Relaxed structures: Ta2VC3

Films of Ta2VC3 with (001) faces were cut to different thicknesses. Each has the bulk's composition, and bare surfaces. Indices refer to the conventional cell of the ordered crystal (Immm). On the cubic axes of the simpler crystal in which V and Ta aren't told apart, (001) is of the type {110}. The in-plane lattice was held at the bulk's, and all atoms relaxed.

The (001) surface of Ta2VC3 (Immm), 4.6 Å film, relaxed in LDA (Quantum ESPRESSO):
6
Lattice="4.3353 0 0 0 3.0603 0 0 0 16.0271" pbc="T T F"
C 2.168 0 6.524
Ta 0 0 6.618
C 0 1.53 8.014
V 2.168 1.53 8.014
Ta 0 0 9.409
C 2.168 0 9.503

The (001) surface of Ta2VC3 (Immm), 9.1 Å film, relaxed in LDA (Quantum ESPRESSO):
12
Lattice="4.3353 0 0 0 3.0603 0 0 0 20.6015" pbc="T T F"
C 2.168 0 6.524
Ta 0 0 6.622
V 2.168 1.53 7.913
C 0 1.53 7.986
Ta 0 0 9.519
C 2.168 0 9.493
C 0 1.53 11.109
Ta 2.168 1.53 11.082
C 2.168 0 12.615
V 0 0 12.689
Ta 2.168 1.53 13.98
C 0 1.53 14.077

The (001) surface of Ta2VC3 (Immm), 13.7 Å film, relaxed in LDA (Quantum ESPRESSO):
18
Lattice="4.3353 0 0 0 3.0603 0 0 0 25.1759" pbc="T T F"
C 2.168 0 6.515
Ta 0 0 6.636
V 2.168 1.53 7.923
C 0 1.53 7.993
Ta 0 0 9.538
C 2.168 0 9.489
C 0 1.53 11.11
Ta 2.168 1.53 11.074
V 0 0 12.588
C 2.168 0 12.588
C 0 1.53 14.066
Ta 2.168 1.53 14.102
Ta 0 0 15.638
C 2.168 0 15.687
C 0 1.53 17.183
V 2.168 1.53 17.253
Ta 0 0 18.54
C 2.168 0 18.661

The (001) surface of Ta2VC3 (Immm), 18.3 Å film, relaxed in LDA (Quantum ESPRESSO):
24
Lattice="4.3353 0 0 0 3.0603 0 0 0 29.7504" pbc="T T F"
C 2.168 0 6.509
Ta 0 0 6.63
V 2.168 1.53 7.933
C 0 1.53 7.99
Ta 0 0 9.531
C 2.168 0 9.49
C 0 1.53 11.108
Ta 2.168 1.53 11.071
V 0 0 12.604
C 2.168 0 12.586
C 0 1.53 14.059
Ta 2.168 1.53 14.108
Ta 0 0 15.643
C 2.168 0 15.691
V 2.168 1.53 17.147
C 0 1.53 17.164
C 2.168 0 18.642
Ta 0 0 18.68
Ta 2.168 1.53 20.219
C 0 1.53 20.261
V 0 0 21.818
C 2.168 0 21.761
Ta 2.168 1.53 23.12
C 0 1.53 23.241
